Relaxed structures: Y6Bi2Sb3Te

One point defect at a time was put into Y6Bi2Sb3Te: Y interstitial; Sb interstitial. The perfect cell has 36 atoms. Its lattice was held, and the atoms relaxed.

Y6Bi2Sb3Te (C2/m), relaxed in r2SCAN:
{"group": "C2/m", "cell": {"a": 19.237, "b": 4.414, "c": 8.828, "beta": 103.36}, "sites": [["Bi", "4i", 0.1661, 0.5, 0.832], ["Sb", "2a", 0, 0, 0], ["Sb", "4i", 0.1656, 0.5, 0.3339], ["Te", "2c", 0, 0, 0.5], ["Y", "4i", 0.0011, 0.5, 0.2425], ["Y", "4i", 0.1655, 0, 0.0863], ["Y", "4i", 0.1692, 0, 0.581]]}

Y6Bi2Sb3Te (C2/m), relaxed in PBEsol:
{"group": "C2/m", "cell": {"a": 18.966, "b": 4.352, "c": 8.701, "beta": 103.35}, "sites": [["Bi", "4i", 0.1663, 0.5, 0.8323], ["Sb", "2a", 0, 0, 0], ["Sb", "4i", 0.166, 0.5, 0.3338], ["Te", "2c", 0, 0, 0.5], ["Y", "4i", 0.0014, 0.5, 0.2441], ["Y", "4i", 0.1651, 0, 0.0867], ["Y", "4i", 0.1684, 0, 0.58]]}

A neutral Y interstitial in Y6Bi2Sb3Te (C2/m), 36-atom cell, relaxed in r2SCAN:
37
Lattice="2.0355 4.4135 -8.5903 -9.6187 -2.2068 0.005 -2.0355 8.827 8.5903" pbc="T T T"
Sb -5.055 4.416 -5.708
Y -2.099 4.413 -4.985
Te 0.923 4.406 -4.304
Y -5.711 2.138 -3.956
Y -5.535 6.698 -3.639
Sb -2.532 6.708 -2.958
Sb -2.459 2.197 -2.922
Y 0.453 2.185 -2.074
Y 0.391 6.662 -2.101
Y -9.118 8.805 -2.082
Bi -6.174 4.505 -1.522
Bi -6.154 -0.121 -1.422
Bi -6.067 8.828 -1.433
Y -4.557 2.201 -1.06
Y -2.847 4.778 -0.728
Y -2.989 8.838 -0.74
Sb -0.011 4.421 -0.014
Sb -9.614 6.623 0.001
Sb -9.509 11.018 0.034
Y -6.624 6.627 0.715
Y -6.568 10.96 0.8
Y -6.866 2.264 0.995
Bi -3.557 6.693 1.475
Bi -3.525 10.971 1.527
Bi -3.448 2.213 1.555
Y -10.02 -0.004 2.104
Y -10.101 4.442 2.093
Y -10.069 8.793 2.092
Sb -7.084 8.723 2.835
Sb -7.122 4.503 2.899
Y -4.099 4.474 3.577
Y -4.094 8.783 3.634
Te -1.029 4.423 4.28
Te -10.631 6.615 4.314
Y -7.545 6.593 5.004
Sb -4.523 6.564 5.695
Y -4.787 8.493 7.926

A neutral Y interstitial in Y6Bi2Sb3Te (C2/m), 36-atom cell, relaxed in PBEsol:
37
Lattice="2.006 4.3519 -8.4669 -9.4832 -2.1759 0.0041 -2.006 8.7038 8.4669" pbc="T T T"
Sb -4.972 4.35 -5.62
Y -2.061 4.355 -4.904
Te 0.906 4.345 -4.242
Y -5.633 2.094 -3.883
Y -5.479 6.612 -3.609
Sb -2.423 2.165 -2.884
Sb -2.518 6.626 -2.927
Y 0.448 2.157 -2.056
Y 0.367 6.567 -2.091
Y 0.489 10.86 -2.072
Bi -6.105 4.45 -1.519
Bi -6.071 -0.139 -1.382
Bi -5.981 8.705 -1.409
Y -4.499 2.172 -1.043
Y -2.71 -0.306 -0.652
Y -2.822 4.697 -0.736
Y -2.942 8.719 -0.732
Sb -0.016 4.357 -0.016
Sb -9.479 6.531 -0.001
Sb -9.36 10.864 0.037
Y -6.534 6.528 0.697
Y -6.467 10.798 0.811
Y -6.759 2.233 0.971
Bi -3.509 6.606 1.444
Bi -3.384 2.185 1.542
Bi -3.466 10.817 1.512
Y -9.866 -0.005 2.088
Y -9.959 4.378 2.071
Y -9.917 8.672 2.079
Sb -6.969 8.588 2.797
Sb -7.017 4.449 2.851
Y -4.035 4.422 3.518
Y -4.021 8.654 3.596
Te -1.024 4.361 4.214
Te -10.478 6.523 4.252
Y -7.449 6.502 4.931
Sb -4.469 6.472 5.616

A neutral Sb interstitial in Y6Bi2Sb3Te (C2/m), 36-atom cell, relaxed in r2SCAN:
37
Lattice="2.0355 4.4135 -8.5903 -9.6187 -2.2068 0.005 -2.0355 8.827 8.5903" pbc="T T T"
Sb -5.236 4.441 -5.772
Y -2.383 4.457 -5.104
Te 0.401 5.052 -5.054
Y -5 2.29 -3.569
Y -5.47 6.661 -3.598
Sb -7.693 1.47 -3.284
Sb -2.466 6.682 -2.91
Sb -2.177 2.241 -2.847
Y -8.993 4.348 -2.327
Y -9.064 8.759 -2.003
Y -9.09 -0.444 -1.754
Bi -5.978 4.468 -1.459
Bi -5.997 8.813 -1.4
Bi -5.904 -0.096 -1.311
Y -2.929 4.5 -0.806
Y -2.902 -0.009 -0.717
Y -2.91 8.835 -0.723
Sb -9.529 2.354 -0.17
Sb -9.542 6.616 0.042
Sb -9.578 10.821 0.264
Y -6.567 2.252 0.705
Y -6.545 6.629 0.757
Y -6.535 10.946 0.834
Bi -3.573 2.316 1.321
Bi -3.459 6.646 1.429
Bi -3.458 11.029 1.476
Y -0.444 2.56 1.804
Y -10.024 4.444 2.054
Y -10.049 8.872 2.494
Sb -7.057 4.431 2.861
Sb -6.972 8.781 2.938
Y -4.07 4.463 3.564
Y -3.981 8.813 3.619
Te -10.591 2.3 4.26
Te -10.53 6.465 4.388
Y -7.422 6.581 5.049
Sb -4.436 6.615 5.752

A neutral Sb interstitial in Y6Bi2Sb3Te (C2/m), 36-atom cell, relaxed in PBEsol:
37
Lattice="2.006 4.3519 -8.4669 -9.4832 -2.1759 0.0041 -2.006 8.7038 8.4669" pbc="T T T"
Sb -5.206 4.362 -5.686
Y -2.376 4.383 -5.034
Te 0.384 4.989 -4.989
Y -5.411 6.557 -3.561
Y -4.892 2.252 -3.505
Sb -7.588 1.505 -3.159
Sb -2.439 6.592 -2.88
Sb -2.086 2.225 -2.811
Y -8.884 4.375 -2.302
Y -8.933 8.632 -1.989
Y -8.913 -0.514 -1.722
Bi -5.901 4.402 -1.428
Bi -5.91 8.683 -1.371
Bi -5.792 -0.11 -1.287
Y -2.882 4.435 -0.811
Y -2.828 0.012 -0.729
Y -2.865 8.715 -0.726
Sb -9.387 2.325 -0.237
Sb -9.418 6.548 0.06
Sb -9.448 10.64 0.308
Y -6.497 2.198 0.698
Y -6.466 6.536 0.758
Y -6.451 10.788 0.842
Bi -3.534 2.277 1.299
Bi -3.419 6.558 1.394
Bi -3.4 10.886 1.441
Y -0.457 2.553 1.743
Y -9.882 4.364 2.006
Y -9.924 8.739 2.519
Sb -6.959 4.358 2.812
Sb -6.884 8.657 2.916
Y -4.007 4.405 3.51
Y -3.911 8.698 3.57
Te -10.445 2.284 4.171
Te -10.372 6.35 4.318
Y -7.324 6.474 4.969
Sb -4.373 6.526 5.662
